Computed properties of Ba2Pd6GeAs (R-3m)

The starting structure is a calculated one from the Alexandria database (agm004922030).

How was it computed?
r2SCAN: meta-GGA DFT (our DFT code), gave the structure
PBEsol: plane-wave DFT (our DFT code), relaxed for itself
SevenNet-0: machine-learned potential, relaxed for itself

Computing times, on virtual CPUs of a shared Intel Xeon server
Method | k-points | One run
r2SCAN (our DFT code) | 6×6×6 | 2.6 min on 1 CPU
r2SCAN (VASP) | 6×6×6 | not given
PBEsol (our DFT code) | 6×6×6 | 1.9 min on 1 CPU
r2SCAN (our DFT code, second run) | 6×6×6 | 73 s on 1 CPU
HSE06 (our DFT code) | 6×6×6 | 56 s on 16 CPUs
SevenNet-0 | n/a | under 1 s on 1 CPU
One run is the wall time to compute the 10-atom cell from scratch, at fixed geometry with those k-points, plus any analysis of its bands, orbitals and charges, which differs between methods.

The density of states is a broadened average over interpolated bands, and can be 20% or more from the value at the Fermi level itself.

Where are the atoms?
The crystal is trigonal, R-3m (No. 166, hexagonal axes), with a = 6.710 Å, c = 16.749 Å. Its sites are Ge 3a (0, 0, 0); As 3b (0, 0, 1/2); Pd 18h (0.1370, 0.2739, 0.1135); Ba 6c (0, 0, 0.2845).

What is known of its stability?
At 0 K, PBEsol finds no imaginary vibration at the zone centre.

What does the calculation predict?
Property | Method and value
Formation energy (eV/atom) | r2SCAN gives −0.705, PBEsol gives −0.635, SevenNet-0 gives −0.723
Volume per atom (Å³) | r2SCAN gives 21.77, PBEsol gives 21.17, SevenNet-0 gives 22.51
Bulk modulus (GPa) | PBEsol gives 97, SevenNet-0 gives 83
Density of states at E_F (states/eV per atom) | r2SCAN gives 0.41, PBEsol gives 0.41
Shear modulus (GPa) | PBEsol gives 26, SevenNet-0 gives 26
Debye temperature from elasticity (K) | PBEsol gives 215, SevenNet-0 gives 216
Highest phonon at Γ (cm⁻¹) | PBEsol gives 295, SevenNet-0 gives 261

It has no band gap in r2SCAN. It has none in HSE06 either.